Pd6CuZn2 (Fmmm)

The starting structure is a calculated one from the Alexandria database (agm005749661).

How was it computed?
We optimised the atoms and lattice with plane-wave r2SCAN in our DFT code, keeping the symmetry. We then ran the hybrid HSE06 (our DFT code) on the result. For comparison we relaxed it with PBEsol (our DFT code) and the machine-learned potential PET-OMAD-S.

Computing times, on virtual CPUs of a shared AMD EPYC server
Method | k-points | One run
r2SCAN (our DFT code) | 8×8×8 | 90 s on 1 CPU
r2SCAN (VASP) | 8×8×8 | not given
PBEsol (our DFT code) | 8×8×8 | 64 s on 1 CPU
HSE06 (our DFT code) | 8×8×8 | 54 s on 12 CPUs
HSEsol (our DFT code) | 8×8×8 | 58 s on 12 CPUs
PET-OMAD-S | n/a | under 1 s on 1 CPU
One run is the wall time to compute the 9-atom cell from scratch, at fixed geometry with those k-points, plus any analysis of its bands, orbitals and charges, which differs between methods.

HSE06 tends to make a metal's bands too wide and its moments too large, so a GGA is often nearer to measurement. The density of states is a broadened average over interpolated bands, and can be 20% or more from the value at the Fermi level itself.

Where are the atoms?
data_Pd6CuZn2
_symmetry_space_group_name_H-M 'Fmmm'
_symmetry_Int_Tables_number 69
_cell_length_a 4.047
_cell_length_b 10.337
_cell_length_c 12.132
_cell_angle_alpha 90
_cell_angle_beta 90
_cell_angle_gamma 90
loop_
_atom_site_label
_atom_site_fract_x
_atom_site_fract_y
_atom_site_fract_z
Cu1 0 0 0
Zn1 0 0 0.3374
Pd1 0 0.3416 0
Pd2 0 0.1556 0.1675

What does the calculation predict?
Property | r2SCAN | HSE06 | PBEsol | PET-OMAD-S
Formation energy (eV/atom) | −0.353 | n/a | −0.327 | −0.337
Volume per atom (Å³) | 14.10 | n/a | 13.81 | 13.80
Bulk modulus (GPa) | n/a | n/a | 183 | 173
Density of states at E_F (states/eV per atom) | 0.44 | 0.26 | 0.54 | n/a
Shear modulus (GPa) | n/a | n/a | 58 | 53
Debye temperature from elasticity (K) | n/a | n/a | 318 | 306
Highest phonon at Γ (cm⁻¹) | n/a | n/a | 224 | 221

It has no band gap in r2SCAN, and the states at the Fermi level are mainly Pd d. It has none in HSE06 or HSEsol either.

What is known of its stability?
At 0 K, PBEsol finds no imaginary vibration at the zone centre.